Relaxed structures: Cd6STe5

In Cd6STe5, one Te atom in 15 (site 1 of 5) was replaced by P, As or Bi. All runs used one cell of 36 atoms, in which the atoms and the lattice relaxed.

P substituting for Te (site 1 of 5) in Cd6STe5 (P3m1), 1 in 15, relaxed in r2SCAN:
{"group": "P31m", "cell": {"a": 7.812, "c": 22.39}, "sites": [["Cd", "1a", 0, 0, 0.3193], ["Cd", "1a", 0, 0, 0.6644], ["Cd", "1a", 0, 0, 0.992], ["Cd", "2b", "1/3", "2/3", 0.0049], ["Cd", "2b", "1/3", "2/3", 0.3179], ["Cd", "2b", "1/3", "2/3", 0.6676], ["Cd", "3c", 0, 0.3014, 0.8427], ["Cd", "3c", 0, 0.3322, 0.1764], ["Cd", "3c", 0, 0.3352, 0.4922], ["P", "1a", 0, 0, 0.8806], ["S", "1a", 0, 0, 0.2062], ["S", "2b", "1/3", "2/3", 0.2048], ["Te", "1a", 0, 0, 0.5378], ["Te", "2b", "1/3", "2/3", 0.5402], ["Te", "2b", "1/3", "2/3", 0.879], ["Te", "3c", 0, 0.3264, 0.05], ["Te", "3c", 0, 0.331, 0.7132], ["Te", "3c", 0, 0.3344, 0.366]]}

P substituting for Te (site 1 of 5) in Cd6STe5 (P3m1), 1 in 15, relaxed in PBEsol:
{"group": "P31m", "cell": {"a": 7.728, "c": 22.168}, "sites": [["Cd", "1a", 0, 0, 0.0079], ["Cd", "1a", 0, 0, 0.3356], ["Cd", "1a", 0, 0, 0.6808], ["Cd", "2b", "1/3", "2/3", 0.3323], ["Cd", "2b", "1/3", "2/3", 0.6823], ["Cd", "2b", "1/3", "2/3", 0.9954], ["Cd", "3c", 0, 0.6647, 0.5078], ["Cd", "3c", 0, 0.668, 0.8237], ["Cd", "3c", 0, 0.6979, 0.1573], ["P", "1a", 0, 0, 0.1195], ["S", "1a", 0, 0, 0.794], ["S", "2b", "1/3", "2/3", 0.7955], ["Te", "1a", 0, 0, 0.462], ["Te", "2b", "1/3", "2/3", 0.1212], ["Te", "2b", "1/3", "2/3", 0.4595], ["Te", "3c", 0, 0.6655, 0.6338], ["Te", "3c", 0, 0.669, 0.2865], ["Te", "3c", 0, 0.6739, 0.9502]]}

As substituting for Te (site 1 of 5) in Cd6STe5 (P3m1), 1 in 15, spin-polarized, relaxed in r2SCAN:
{"group": "P31m", "cell": {"a": 7.831, "c": 22.417}, "sites": [["As", "1a", 0, 0, 0.8815], ["Cd", "1a", 0, 0, 0.3194], ["Cd", "1a", 0, 0, 0.6642], ["Cd", "1a", 0, 0, 0.9967], ["Cd", "2b", "1/3", "2/3", 0.0061], ["Cd", "2b", "1/3", "2/3", 0.3186], ["Cd", "2b", "1/3", "2/3", 0.666], ["Cd", "3c", 0, 0.3092, 0.8398], ["Cd", "3c", 0, 0.3327, 0.1775], ["Cd", "3c", 0, 0.3344, 0.492], ["S", "1a", 0, 0, 0.2063], ["S", "2b", "1/3", "2/3", 0.2055], ["Te", "1a", 0, 0, 0.5377], ["Te", "2b", "1/3", "2/3", 0.539], ["Te", "2b", "1/3", "2/3", 0.8798], ["Te", "3c", 0, 0.3287, 0.0511], ["Te", "3c", 0, 0.3322, 0.7117], ["Te", "3c", 0, 0.3339, 0.3659]]}

As substituting for Te (site 1 of 5) in Cd6STe5 (P3m1), 1 in 15, spin-polarized, relaxed in PBEsol:
{"group": "P31m", "cell": {"a": 7.747, "c": 22.199}, "sites": [["As", "1a", 0, 0, 0.8812], ["Cd", "1a", 0, 0, 0.3192], ["Cd", "1a", 0, 0, 0.6645], ["Cd", "1a", 0, 0, 0.9966], ["Cd", "2b", "1/3", "2/3", 0.0057], ["Cd", "2b", "1/3", "2/3", 0.3185], ["Cd", "2b", "1/3", "2/3", 0.666], ["Cd", "3c", 0, 0.3101, 0.84], ["Cd", "3c", 0, 0.3328, 0.1774], ["Cd", "3c", 0, 0.3343, 0.492], ["S", "1a", 0, 0, 0.206], ["S", "2b", "1/3", "2/3", 0.2053], ["Te", "1a", 0, 0, 0.5381], ["Te", "2b", "1/3", "2/3", 0.5393], ["Te", "2b", "1/3", "2/3", 0.8797], ["Te", "3c", 0, 0.3285, 0.051], ["Te", "3c", 0, 0.3323, 0.712], ["Te", "3c", 0, 0.3338, 0.3661]]}

Bi substituting for Te (site 1 of 5) in Cd6STe5 (P3m1), 1 in 15, spin-polarized, relaxed in r2SCAN:
{"group": "P31m", "cell": {"a": 7.874, "c": 22.541}, "sites": [["Bi", "1a", 0, 0, 0.1156], ["Cd", "1a", 0, 0, 0.336], ["Cd", "1a", 0, 0, 0.6809], ["Cd", "1a", 0, 0, 0.9899], ["Cd", "2b", "1/3", "2/3", 0.3387], ["Cd", "2b", "1/3", "2/3", 0.6794], ["Cd", "2b", "1/3", "2/3", 0.9919], ["Cd", "3c", 0, 0.331, 0.1665], ["Cd", "3c", 0, 0.3317, 0.5088], ["Cd", "3c", 0, 0.3349, 0.8195], ["S", "1a", 0, 0, 0.7936], ["S", "2b", "1/3", "2/3", 0.7922], ["Te", "1a", 0, 0, 0.4622], ["Te", "2b", "1/3", "2/3", 0.1189], ["Te", "2b", "1/3", "2/3", 0.4642], ["Te", "3c", 0, 0.3323, 0.6344], ["Te", "3c", 0, 0.3354, 0.9456], ["Te", "3c", 0, 0.3357, 0.2923]]}

Bi substituting for Te (site 1 of 5) in Cd6STe5 (P3m1), 1 in 15, spin-polarized, relaxed in PBEsol:
{"group": "P31m", "cell": {"a": 7.79, "c": 22.316}, "sites": [["Bi", "1a", 0, 0, 0.1156], ["Cd", "1a", 0, 0, 0.3358], ["Cd", "1a", 0, 0, 0.6811], ["Cd", "1a", 0, 0, 0.9897], ["Cd", "2b", "1/3", "2/3", 0.3389], ["Cd", "2b", "1/3", "2/3", 0.6793], ["Cd", "2b", "1/3", "2/3", 0.9922], ["Cd", "3c", 0, 0.3314, 0.5088], ["Cd", "3c", 0, 0.3316, 0.1666], ["Cd", "3c", 0, 0.3351, 0.8194], ["S", "1a", 0, 0, 0.794], ["S", "2b", "1/3", "2/3", 0.7923], ["Te", "1a", 0, 0, 0.4619], ["Te", "2b", "1/3", "2/3", 0.1189], ["Te", "2b", "1/3", "2/3", 0.4642], ["Te", "3c", 0, 0.3321, 0.6343], ["Te", "3c", 0, 0.3355, 0.9456], ["Te", "3c", 0, 0.336, 0.2922]]}
